Relaxed structures: Mn2CuGa

In Mn2CuGa, every Cu atom was replaced by Al, Cd or In. Each began in the structure of Mn2CuGa, and the atoms and the lattice relaxed within its symmetry.

Mn2CuGa (P4/mmm), spin-polarized, relaxed in LDA (GPAW):
{"group": "P4/mmm", "cell": {"a": 3.591, "c": 3.62}, "sites": [["Cu", "1a", 0, 0, 0], ["Ga", "1c", 0.5, 0.5, 0], ["Mn", "2e", 0, 0.5, 0.5]]}

Mn2CuGa (P4/mmm), spin-polarized, relaxed in TM (VASP):
{"group": "P4/mmm", "cell": {"a": 3.736, "c": 3.595}, "sites": [["Cu", "1a", 0, 0, 0], ["Ga", "1c", 0.5, 0.5, 0], ["Mn", "2e", 0, 0.5, 0.5]]}

Mn2AlGa (P4/mmm), spin-polarized, relaxed in LDA (GPAW):
{"group": "P4/mmm", "cell": {"a": 3.794, "c": 3.424}, "sites": [["Al", "1a", 0, 0, 0], ["Ga", "1c", 0.5, 0.5, 0], ["Mn", "2e", 0, 0.5, 0.5]]}

Mn2CdGa (P4/mmm), spin-polarized, relaxed in LDA (GPAW):
{"group": "P4/mmm", "cell": {"a": 3.889, "c": 3.64}, "sites": [["Cd", "1a", 0, 0, 0], ["Ga", "1c", 0.5, 0.5, 0], ["Mn", "2e", 0, 0.5, 0.5]]}

Mn2CdGa (P4/mmm), spin-polarized, relaxed in r2SCAN (GPAW) (doubtful):
{"group": "P4/mmm", "cell": {"a": 4.127, "c": 3.86}, "sites": [["Cd", "1a", 0, 0, 0], ["Ga", "1c", 0.5, 0.5, 0], ["Mn", "2e", 0, 0.5, 0.5]]}

Mn2InGa (P4/mmm), spin-polarized, relaxed in PBEsol (VASP) (doubtful):
{"group": "P4/mmm", "cell": {"a": 3.933, "c": 3.772}, "sites": [["Ga", "1c", 0.5, 0.5, 0], ["In", "1a", 0, 0, 0], ["Mn", "2e", 0, 0.5, 0.5]]}

Mn2InGa (P4/mmm), spin-polarized, relaxed in LDA (GPAW):
{"group": "P4/mmm", "cell": {"a": 3.897, "c": 3.671}, "sites": [["Ga", "1c", 0.5, 0.5, 0], ["In", "1a", 0, 0, 0], ["Mn", "2e", 0, 0.5, 0.5]]}

Mn2InGa (P4/mmm), spin-polarized, relaxed in TM (VASP):
{"group": "P4/mmm", "cell": {"a": 3.919, "c": 3.845}, "sites": [["Ga", "1c", 0.5, 0.5, 0], ["In", "1a", 0, 0, 0], ["Mn", "2e", 0, 0.5, 0.5]]}

Mn2InGa (P4/mmm), spin-polarized, relaxed in r2SCAN (GPAW) (doubtful):
{"group": "P4/mmm", "cell": {"a": 4.067, "c": 3.962}, "sites": [["Ga", "1c", 0.5, 0.5, 0], ["In", "1a", 0, 0, 0], ["Mn", "2e", 0, 0.5, 0.5]]}

Mn2AlGa (P4/mmm), held on the lattice of Mn2CuGa, spin-polarized, relaxed in PBEsol (VASP):
{"group": "P4/mmm", "cell": {"a": 3.711, "c": 3.597}, "sites": [["Al", "1a", 0, 0, 0], ["Ga", "1c", 0.5, 0.5, 0], ["Mn", "2e", 0, 0.5, 0.5]]}

Mn2AlGa (P4/mmm), held on the lattice of Mn2CuGa, spin-polarized, relaxed in LDA (GPAW):
{"group": "P4/mmm", "cell": {"a": 3.591, "c": 3.62}, "sites": [["Al", "1a", 0, 0, 0], ["Ga", "1c", 0.5, 0.5, 0], ["Mn", "2e", 0, 0.5, 0.5]]}

Mn2AlGa (P4/mmm), held on the lattice of Mn2CuGa, spin-polarized, relaxed in r2SCAN (GPAW):
{"group": "P4/mmm", "cell": {"a": 3.889, "c": 3.692}, "sites": [["Al", "1a", 0, 0, 0], ["Ga", "1c", 0.5, 0.5, 0], ["Mn", "2e", 0, 0.5, 0.5]]}
